Relaxed structures: Mg4CuGaO6

Hydrostatic pressure was applied to Mg4CuGaO6. The atoms and the lattice relaxed at each pressure.

Mg4CuGaO6 (P2/m), at 2 GPa, relaxed in PBEsol (VASP):
{"group": "P2/m", "cell": {"a": 5.196, "b": 3.015, "c": 7.266, "beta": 94.35}, "sites": [["Cu", "1a", 0, 0, 0], ["Ga", "1e", 0.5, 0.5, 0], ["Mg", "2m", 0.3448, 0, 0.6581], ["Mg", "2n", 0.1444, 0.5, 0.324], ["O", "1c", 0, 0, 0.5], ["O", "1h", 0.5, 0.5, 0.5], ["O", "2m", 0.3288, 0, 0.1592], ["O", "2n", 0.2207, 0.5, 0.8157]]}

Mg4CuGaO6 (P2/m), at 4 GPa, relaxed in PBEsol (VASP):
{"group": "P2/m", "cell": {"a": 5.18, "b": 2.998, "c": 7.228, "beta": 93.97}, "sites": [["Cu", "1a", 0, 0, 0], ["Ga", "1e", 0.5, 0.5, 0], ["Mg", "2m", 0.3435, 0, 0.6581], ["Mg", "2n", 0.1456, 0.5, 0.3239], ["O", "1c", 0, 0, 0.5], ["O", "1h", 0.5, 0.5, 0.5], ["O", "2m", 0.3311, 0, 0.1599], ["O", "2n", 0.218, 0.5, 0.8169]]}

Mg4CuGaO6 (P2/m), at 8 GPa, relaxed in PBEsol (VASP):
{"group": "P2/m", "cell": {"a": 5.154, "b": 2.968, "c": 7.16, "beta": 93.31}, "sites": [["Cu", "1a", 0, 0, 0], ["Ga", "1e", 0.5, 0.5, 0], ["Mg", "2m", 0.3411, 0, 0.6581], ["Mg", "2n", 0.1479, 0.5, 0.3236], ["O", "1c", 0, 0, 0.5], ["O", "1h", 0.5, 0.5, 0.5], ["O", "2m", 0.3353, 0, 0.1614], ["O", "2n", 0.2133, 0.5, 0.8189]]}
